Computed properties of Hf3Co2NiSi3 (P3m1)

The starting structure is that of CoSi2 (Fm-3m), with 1/2 of the Si replaced by Hf and 1/3 of the Co replaced by Ni in one ordered arrangement.

How was it computed?
Structure relaxed by r2SCAN in the program VASP. Relaxed separately: PBEsol (VASP), the machine-learned potential MACE-MPA-0 and BEEF-vdW (VASP).

Computing times, on virtual CPUs of a shared Intel Xeon server
Method | k-points | One run
r2SCAN (VASP) | 10×10×3 | not given
r2SCAN (GPAW) | 10×10×3 | 12 min on 8 CPUs
PBEsol (VASP) | 10×10×3 | not given
BEEF-vdW (VASP) | 10×10×3 | not given
r2SCAN+rVV10 (VASP) | 10×10×3 | not given
MACE-MPA-0 | n/a | under 1 s on 1 CPU
One run is the wall time to compute the 9-atom cell from scratch, at fixed geometry with those k-points, plus any analysis of its bands, orbitals and charges, which differs between methods.

The properties listed below are for a state with no moment on Co or Ni. BEEF-vdW is a GGA with nonlocal correlation for dispersion forces, fitted with surface chemistry in mind. The density of states is a broadened average over interpolated bands, and can be 20% or more from the value at the Fermi level itself.

Where are the atoms?
The crystal is trigonal (P3m1). Its primitive cell in fractional coordinates:
a, b, c = 3.931, 3.931, 10.791 Å; α, β, γ = 90°, 90°, 120°
Si 0.6667 0.3333 0.0903
Si 0.3333 0.6667 0.3978
Si 0.3333 0.6667 0.9352
Co 0.6667 0.3333 0.3292
Co 0.3333 0.6667 0.6688
Ni 0 0 0.0059
Hf 0 0 0.7673
Hf 0 0 0.2502
Hf 0.6667 0.3333 0.5553

What does the calculation predict?
Property | r2SCAN | PBEsol | MACE-MPA-0 | BEEF-vdW
Formation energy (eV/atom) | −0.430 | −0.507 | −0.396 | −0.390
Volume per atom (Å³) | 16.05 | 15.85 | 16.36 | 16.46
Bulk modulus (GPa) | n/a | n/a | 143 | n/a
Density of states at E_F (states/eV per atom) | 0.25 | 0.37 | n/a | 0.32

It has no band gap in r2SCAN.

What is known of its stability?
At 0 K, MACE-MPA-0 finds it unstable, with imaginary vibration in a supercell of 36 atoms (down to 27i cm⁻¹).